Relaxed structures: C10H6Br2AgI4N2

Hydrostatic pressure was applied to C10H6Br2AgI4N2. The atoms and the lattice relaxed at each pressure.

C10H6Br2AgI4N2 (P-1), relaxed in r2SCAN+D3(BJ)-ATM (our DFT code):
{"group": "P-1", "cell": {"a": 6.706, "b": 8.775, "c": 8.83, "alpha": 68.7, "beta": 73.17, "gamma": 88.68}, "sites": [["Ag", "1g", 0, 0.5, 0.5], ["Br", "2i", 0.1071, 0.2915, 0.7558], ["C", "2i", 0.0617, 0.8931, 0.6881], ["C", "2i", 0.0971, 0.7795, 0.6095], ["C", "2i", 0.1377, 0.108, 0.2067], ["C", "2i", 0.2493, 0.3275, 0.2718], ["C", "2i", 0.2953, 0.2207, 0.1857], ["H", "2i", 0.1673, 0.0212, 0.1433], ["H", "2i", 0.1865, 0.9802, 0.6689], ["H", "2i", 0.3668, 0.416, 0.2616], ["I", "2i", 0.3972, 0.7642, 0.4576], ["I", "2i", 0.3989, 0.7643, 0.9713], ["N", "2i", 0.0557, 0.3264, 0.3712]]}

C10H6Br2AgI4N2 (P-1), relaxed in HSE06+D3(BJ) (our DFT code):
{"group": "P-1", "cell": {"a": 6.63, "b": 8.682, "c": 8.727, "alpha": 68.37, "beta": 73.16, "gamma": 88.89}, "sites": [["Ag", "1g", 0, 0.5, 0.5], ["Br", "2i", 0.113, 0.2922, 0.7575], ["C", "2i", 0.0642, 0.8946, 0.6892], ["C", "2i", 0.099, 0.7803, 0.6102], ["C", "2i", 0.1367, 0.1062, 0.2046], ["C", "2i", 0.2514, 0.3271, 0.2694], ["C", "2i", 0.2972, 0.2196, 0.1828], ["H", "2i", 0.1656, 0.0185, 0.141], ["H", "2i", 0.1914, 0.9826, 0.6693], ["H", "2i", 0.3716, 0.4162, 0.2586], ["I", "2i", 0.395, 0.766, 0.9746], ["I", "2i", 0.4, 0.7647, 0.4573], ["N", "2i", 0.0566, 0.326, 0.3697]]}

C10H6Br2AgI4N2 (P-1), relaxed in LDA (CP2K):
{"group": "P-1", "cell": {"a": 6.518, "b": 8.539, "c": 8.656, "alpha": 67.55, "beta": 73.27, "gamma": 88.53}, "sites": [["Ag", "1g", 0, 0.5, 0.5], ["Br", "2i", 0.1131, 0.2831, 0.7636], ["C", "2i", 0.0639, 0.8959, 0.6857], ["C", "2i", 0.0976, 0.7796, 0.6077], ["C", "2i", 0.1403, 0.1043, 0.2074], ["C", "2i", 0.2596, 0.3294, 0.2697], ["C", "2i", 0.3033, 0.2193, 0.1844], ["H", "2i", 0.1694, 0.0135, 0.144], ["H", "2i", 0.1949, 0.9863, 0.6643], ["H", "2i", 0.3835, 0.4209, 0.2572], ["I", "2i", 0.3803, 0.7666, 0.9761], ["I", "2i", 0.4056, 0.7616, 0.4508], ["N", "2i", 0.0611, 0.3287, 0.3709]]}

C10H6Br2AgI4N2 (P-1), at 1 GPa, relaxed in r2SCAN+D3(BJ) (our DFT code):
{"group": "P-1", "cell": {"a": 6.594, "b": 8.468, "c": 8.573, "alpha": 111.64, "beta": 90.21, "gamma": 105.84}, "sites": [["Ag", "1g", 0, 0.5, 0.5], ["Br", "2i", 0.122, 0.2345, 0.2952], ["C", "2i", 0.0634, 0.3089, 0.9024], ["C", "2i", 0.0981, 0.388, 0.7854], ["C", "2i", 0.1389, 0.7978, 0.1003], ["C", "2i", 0.2548, 0.7311, 0.3269], ["C", "2i", 0.3, 0.8185, 0.2174], ["H", "2i", 0.168, 0.8623, 0.0112], ["H", "2i", 0.1908, 0.3289, 0.9936], ["H", "2i", 0.3751, 0.7405, 0.4184], ["I", "2i", 0.3887, 0.0253, 0.7652], ["I", "2i", 0.4, 0.5426, 0.7696], ["N", "2i", 0.0583, 0.6313, 0.3247]]}

C10H6Br2AgI4N2 (P-1), at 1 GPa, relaxed in rVV10 (our DFT code):
{"group": "P-1", "cell": {"a": 6.607, "b": 8.441, "c": 8.591, "alpha": 111.61, "beta": 90.89, "gamma": 106.02}, "sites": [["Ag", "1g", 0, 0.5, 0.5], ["Br", "2i", 0.1323, 0.2298, 0.2962], ["C", "2i", 0.0617, 0.3066, 0.9052], ["C", "2i", 0.0968, 0.3856, 0.7874], ["C", "2i", 0.1427, 0.8003, 0.0977], ["C", "2i", 0.2603, 0.7349, 0.327], ["C", "2i", 0.3054, 0.8216, 0.2162], ["H", "2i", 0.172, 0.8644, 0.0076], ["H", "2i", 0.1905, 0.3269, 0.9976], ["H", "2i", 0.3821, 0.745, 0.4199], ["I", "2i", 0.3776, 0.0217, 0.7658], ["I", "2i", 0.4036, 0.5424, 0.7718], ["N", "2i", 0.0615, 0.6344, 0.3245]]}

C10H6Br2AgI4N2 (P-1), at 1 GPa, relaxed in r2SCAN+D3(BJ)-ATM (our DFT code):
{"group": "P-1", "cell": {"a": 6.603, "b": 8.498, "c": 8.588, "alpha": 111.6, "beta": 90.07, "gamma": 105.9}, "sites": [["Ag", "1g", 0, 0.5, 0.5], ["Br", "2i", 0.1208, 0.2351, 0.295], ["C", "2i", 0.0632, 0.3092, 0.9017], ["C", "2i", 0.098, 0.3883, 0.785], ["C", "2i", 0.1388, 0.7974, 0.1009], ["C", "2i", 0.2543, 0.7307, 0.3269], ["C", "2i", 0.2996, 0.8181, 0.2176], ["H", "2i", 0.168, 0.8618, 0.012], ["H", "2i", 0.1903, 0.3291, 0.9926], ["H", "2i", 0.3744, 0.7401, 0.4181], ["I", "2i", 0.3897, 0.0256, 0.7651], ["I", "2i", 0.3997, 0.5426, 0.7693], ["N", "2i", 0.0581, 0.6309, 0.3247]]}

C10H6Br2AgI4N2 (P-1), at 1 GPa, relaxed in HSE06+D3(BJ) (our DFT code):
{"group": "P-1", "cell": {"a": 6.546, "b": 8.429, "c": 8.512, "alpha": 111.87, "beta": 90.25, "gamma": 106.15}, "sites": [["Ag", "1g", 0, 0.5, 0.5], ["Br", "2i", 0.1251, 0.235, 0.2966], ["C", "2i", 0.0652, 0.3085, 0.9033], ["C", "2i", 0.0995, 0.3877, 0.7858], ["C", "2i", 0.1383, 0.7989, 0.099], ["C", "2i", 0.2563, 0.7331, 0.3263], ["C", "2i", 0.3017, 0.8207, 0.2162], ["H", "2i", 0.1671, 0.8631, 0.009], ["H", "2i", 0.1945, 0.3292, 0.9948], ["H", "2i", 0.3788, 0.7435, 0.4182], ["I", "2i", 0.3856, 0.0228, 0.7669], ["I", "2i", 0.4021, 0.5425, 0.7693], ["N", "2i", 0.059, 0.6326, 0.3243]]}

C10H6Br2AgI4N2 (P-1), at 1 GPa, relaxed in LDA (CP2K):
{"group": "P-1", "cell": {"a": 6.46, "b": 8.359, "c": 8.392, "alpha": 67.35, "beta": 89.89, "gamma": 74.06}, "sites": [["Ag", "1g", 0, 0.5, 0.5], ["Br", "2i", 0.1262, 0.7713, 0.2875], ["C", "2i", 0.0646, 0.6884, 0.9038], ["C", "2i", 0.098, 0.6104, 0.7843], ["C", "2i", 0.1414, 0.2036, 0.0979], ["C", "2i", 0.2632, 0.2672, 0.3291], ["C", "2i", 0.3064, 0.1811, 0.2166], ["H", "2i", 0.1705, 0.1396, 0.005], ["H", "2i", 0.1972, 0.6661, 0.9978], ["H", "2i", 0.3888, 0.2556, 0.4231], ["I", "2i", 0.3737, 0.9775, 0.7676], ["I", "2i", 0.4064, 0.452, 0.7657], ["N", "2i", 0.0627, 0.3684, 0.3275]]}

C10H6Br2AgI4N2 (P-1), at 2 GPa, relaxed in r2SCAN+D3(BJ) (our DFT code):
{"group": "P-1", "cell": {"a": 6.531, "b": 8.223, "c": 8.458, "alpha": 111.0, "beta": 92.23, "gamma": 105.37}, "sites": [["Ag", "1g", 0, 0.5, 0.5], ["Br", "2i", 0.1361, 0.2323, 0.3039], ["C", "2i", 0.0599, 0.3062, 0.9103], ["C", "2i", 0.0949, 0.3859, 0.7908], ["C", "2i", 0.1453, 0.8014, 0.095], ["C", "2i", 0.2636, 0.7331, 0.3281], ["C", "2i", 0.3092, 0.8214, 0.2164], ["H", "2i", 0.175, 0.8668, 0.0042], ["H", "2i", 0.1891, 0.3264, 0.0054], ["H", "2i", 0.386, 0.7414, 0.4228], ["I", "2i", 0.3747, 0.0234, 0.7628], ["I", "2i", 0.3988, 0.5425, 0.7762], ["N", "2i", 0.064, 0.6335, 0.324]]}

C10H6Br2AgI4N2 (P-1), at 2 GPa, relaxed in rVV10 (our DFT code):
{"group": "P-1", "cell": {"a": 6.537, "b": 8.207, "c": 8.499, "alpha": 110.77, "beta": 93.03, "gamma": 105.43}, "sites": [["Ag", "1g", 0, 0.5, 0.5], ["Br", "2i", 0.1478, 0.2294, 0.306], ["C", "2i", 0.0567, 0.304, 0.9127], ["C", "2i", 0.0922, 0.3835, 0.7926], ["C", "2i", 0.1506, 0.8039, 0.0934], ["C", "2i", 0.2703, 0.7372, 0.3295], ["C", "2i", 0.3158, 0.8245, 0.2166], ["H", "2i", 0.1807, 0.869, 0.0019], ["H", "2i", 0.187, 0.3246, 0.0093], ["H", "2i", 0.3938, 0.7464, 0.4259], ["I", "2i", 0.3626, 0.0202, 0.7618], ["I", "2i", 0.401, 0.5426, 0.7789], ["N", "2i", 0.0683, 0.6369, 0.3244]]}

C10H6Br2AgI4N2 (P-1), at 2 GPa, relaxed in r2SCAN+D3(BJ)-ATM (our DFT code):
{"group": "P-1", "cell": {"a": 6.534, "b": 8.255, "c": 8.472, "alpha": 111.05, "beta": 91.97, "gamma": 105.38}, "sites": [["Ag", "1g", 0, 0.5, 0.5], ["Br", "2i", 0.1345, 0.2326, 0.3029], ["C", "2i", 0.0603, 0.3068, 0.9095], ["C", "2i", 0.0952, 0.3862, 0.7901], ["C", "2i", 0.1446, 0.8007, 0.0955], ["C", "2i", 0.2625, 0.7329, 0.328], ["C", "2i", 0.308, 0.821, 0.2164], ["H", "2i", 0.1742, 0.8659, 0.0049], ["H", "2i", 0.1891, 0.3271, 0.0042], ["H", "2i", 0.3846, 0.7414, 0.4224], ["I", "2i", 0.3765, 0.0238, 0.7631], ["I", "2i", 0.3989, 0.5425, 0.7754], ["N", "2i", 0.0633, 0.6333, 0.3241]]}

C10H6Br2AgI4N2 (P-1), at 2 GPa, relaxed in HSE06+D3(BJ) (our DFT code):
{"group": "P-1", "cell": {"a": 6.487, "b": 8.151, "c": 8.419, "alpha": 110.95, "beta": 92.57, "gamma": 105.65}, "sites": [["Ag", "1g", 0, 0.5, 0.5], ["Br", "2i", 0.1408, 0.2342, 0.3062], ["C", "2i", 0.0601, 0.3053, 0.9116], ["C", "2i", 0.0955, 0.385, 0.7915], ["C", "2i", 0.1468, 0.8029, 0.0938], ["C", "2i", 0.2657, 0.7355, 0.3284], ["C", "2i", 0.3124, 0.8238, 0.216], ["H", "2i", 0.1768, 0.8683, 0.0022], ["H", "2i", 0.1906, 0.326, 0.0075], ["H", "2i", 0.3897, 0.7445, 0.4239], ["I", "2i", 0.3696, 0.0213, 0.7631], ["I", "2i", 0.4004, 0.5421, 0.7769], ["N", "2i", 0.0649, 0.6354, 0.3239]]}

C10H6Br2AgI4N2 (P-1), at 2 GPa, relaxed in LDA (CP2K):
{"group": "P-1", "cell": {"a": 6.418, "b": 8.113, "c": 8.299, "alpha": 112.05, "beta": 91.79, "gamma": 105.47}, "sites": [["Ag", "1g", 0, 0.5, 0.5], ["Br", "2i", 0.1398, 0.2266, 0.2955], ["C", "2i", 0.0607, 0.3088, 0.9111], ["C", "2i", 0.0947, 0.3867, 0.789], ["C", "2i", 0.1477, 0.7996, 0.0928], ["C", "2i", 0.2704, 0.7353, 0.3309], ["C", "2i", 0.3143, 0.8216, 0.2158], ["H", "2i", 0.178, 0.8641, 0.9981], ["H", "2i", 0.1943, 0.3319, 0.0092], ["H", "2i", 0.3973, 0.7463, 0.4281], ["I", "2i", 0.3618, 0.0217, 0.7655], ["I", "2i", 0.4047, 0.5466, 0.7714], ["N", "2i", 0.0674, 0.6346, 0.3274]]}

C10H6Br2AgI4N2 (P-1), at 3 GPa, relaxed in r2SCAN+D3(BJ) (our DFT code):
{"group": "P-1", "cell": {"a": 6.453, "b": 8.01, "c": 8.394, "alpha": 109.89, "beta": 94.57, "gamma": 104.68}, "sites": [["Ag", "1g", 0, 0.5, 0.5], ["Br", "2i", 0.1521, 0.2336, 0.3149], ["C", "2i", 0.0549, 0.3035, 0.9171], ["C", "2i", 0.0898, 0.3842, 0.796], ["C", "2i", 0.1532, 0.8057, 0.0922], ["C", "2i", 0.2746, 0.7352, 0.3313], ["C", "2i", 0.32, 0.8247, 0.218], ["H", "2i", 0.1831, 0.8729, 0.0008], ["H", "2i", 0.1859, 0.3237, 0.0163], ["H", "2i", 0.3992, 0.7423, 0.4294], ["I", "2i", 0.3592, 0.021, 0.7574], ["I", "2i", 0.3958, 0.544, 0.7845], ["N", "2i", 0.0716, 0.6357, 0.324]]}

C10H6Br2AgI4N2 (P-1), at 3 GPa, relaxed in rVV10 (our DFT code) (doubtful: it relaxed to a cell whose proportions differ from the given one's by over 8%):
{"group": "P-1", "cell": {"a": 6.437, "b": 8.005, "c": 8.434, "alpha": 109.16, "beta": 95.73, "gamma": 104.56}, "sites": [["Ag", "1g", 0, 0.5, 0.5], ["Br", "2i", 0.1688, 0.2325, 0.3209], ["C", "2i", 0.0489, 0.3002, 0.9198], ["C", "2i", 0.0849, 0.3828, 0.7994], ["C", "2i", 0.1618, 0.8102, 0.0923], ["C", "2i", 0.2841, 0.7383, 0.3338], ["C", "2i", 0.3301, 0.8285, 0.2205], ["H", "2i", 0.1808, 0.3197, 0.0211], ["H", "2i", 0.1927, 0.8789, 0.0013], ["H", "2i", 0.4101, 0.7454, 0.434], ["I", "2i", 0.3426, 0.0172, 0.7523], ["I", "2i", 0.3962, 0.5458, 0.7898], ["N", "2i", 0.0781, 0.6373, 0.3237]]}

C10H6Br2AgI4N2 (P-1), at 3 GPa, relaxed in r2SCAN+D3(BJ)-ATM (our DFT code):
{"group": "P-1", "cell": {"a": 6.462, "b": 8.044, "c": 8.401, "alpha": 110.04, "beta": 94.21, "gamma": 104.76}, "sites": [["Ag", "1g", 0, 0.5, 0.5], ["Br", "2i", 0.1498, 0.2333, 0.3133], ["C", "2i", 0.0554, 0.304, 0.9161], ["C", "2i", 0.0904, 0.3845, 0.7953], ["C", "2i", 0.1522, 0.805, 0.0925], ["C", "2i", 0.273, 0.7349, 0.3308], ["C", "2i", 0.3185, 0.8241, 0.2178], ["H", "2i", 0.1822, 0.8719, 0.0012], ["H", "2i", 0.1861, 0.3242, 0.0148], ["H", "2i", 0.3973, 0.7421, 0.4285], ["I", "2i", 0.3613, 0.0216, 0.7581], ["I", "2i", 0.3961, 0.5437, 0.7833], ["N", "2i", 0.0706, 0.6353, 0.324]]}

C10H6Br2AgI4N2 (P-1), at 3 GPa, relaxed in HSE06+D3(BJ) (our DFT code):
{"group": "P-1", "cell": {"a": 6.421, "b": 7.923, "c": 8.358, "alpha": 109.68, "beta": 95.09, "gamma": 105.08}, "sites": [["Ag", "1g", 0, 0.5, 0.5], ["Br", "2i", 0.1583, 0.2365, 0.3187], ["C", "2i", 0.0531, 0.3016, 0.9185], ["C", "2i", 0.0893, 0.3834, 0.7974], ["C", "2i", 0.157, 0.8084, 0.0916], ["C", "2i", 0.2777, 0.7372, 0.3319], ["C", "2i", 0.3251, 0.8274, 0.2185], ["H", "2i", 0.1851, 0.3217, 0.0188], ["H", "2i", 0.1881, 0.8762, 0.9998], ["H", "2i", 0.4035, 0.7444, 0.431], ["I", "2i", 0.3516, 0.019, 0.7558], ["I", "2i", 0.3967, 0.5436, 0.7865], ["N", "2i", 0.0731, 0.6371, 0.3236]]}

C10H6Br2AgI4N2 (P-1), at 3 GPa, relaxed in LDA (CP2K):
{"group": "P-1", "cell": {"a": 6.344, "b": 7.898, "c": 8.239, "alpha": 110.6, "beta": 94.48, "gamma": 104.65}, "sites": [["Ag", "1g", 0, 0.5, 0.5], ["Br", "2i", 0.1588, 0.2292, 0.3091], ["C", "2i", 0.053, 0.3049, 0.9185], ["C", "2i", 0.0875, 0.3847, 0.7953], ["C", "2i", 0.1585, 0.8051, 0.0906], ["C", "2i", 0.2831, 0.7375, 0.3352], ["C", "2i", 0.3274, 0.8255, 0.2189], ["H", "2i", 0.188, 0.3275, 0.0214], ["H", "2i", 0.1899, 0.8722, 0.9957], ["H", "2i", 0.4121, 0.7467, 0.4365], ["I", "2i", 0.344, 0.0195, 0.7578], ["I", "2i", 0.3997, 0.5477, 0.7818], ["N", "2i", 0.0764, 0.6367, 0.3273]]}
